Relaxed structures: PtAl2

Films of PtAl2 with (111) faces were cut to different thicknesses. Each has the bulk's composition, and bare surfaces. The in-plane lattice was held at the bulk's, and all atoms relaxed.

The (111) surface of PtAl2 (Fm-3m), 3.4 Å film, relaxed in PBEsol (Quantum ESPRESSO):
3
Lattice="4.1667 0 0 -2.0833 3.6084 0 0 0 14.701" pbc="T T F"
Al 0 0 6.743
Pt 2.083 1.203 7.351
Al 0 2.406 7.958

The (111) surface of PtAl2 (Fm-3m), 6.8 Å film, relaxed in PBEsol (Quantum ESPRESSO):
6
Lattice="4.1667 0 0 -2.0833 3.6084 0 0 0 18.1031" pbc="T T F"
Al 0 0 6.762
Pt 2.083 1.203 7.392
Al 0 2.406 8.202
Al 2.083 1.203 9.901
Pt 0 2.406 10.711
Al 0 0 11.341

The (111) surface of PtAl2 (Fm-3m), 10.2 Å film, relaxed in PBEsol (Quantum ESPRESSO):
9
Lattice="4.1667 0 0 -2.0833 3.6084 0 0 0 21.5052" pbc="T T F"
Al 0 0 6.77
Pt 2.083 1.203 7.393
Al 0 2.406 8.2
Al 2.083 1.203 9.897
Pt 0 2.406 10.753
Al 0 0 11.608
Al 0 2.406 13.306
Pt 0 0 14.113
Al 2.083 1.203 14.735

The (111) surface of PtAl2 (Fm-3m), 13.6 Å film, relaxed in PBEsol (Quantum ESPRESSO):
12
Lattice="4.1667 0 0 -2.0833 3.6084 0 0 0 24.9072" pbc="T T F"
Al 0 0 6.758
Pt 2.083 1.203 7.378
Al 0 2.406 8.209
Al 2.083 1.203 9.91
Pt 0 2.406 10.738
Al 0 0 11.613
Al 0 2.406 13.294
Pt 0 0 14.169
Al 2.083 1.203 14.997
Al 0 0 16.699
Pt 2.083 1.203 17.53
Al 0 2.406 18.15
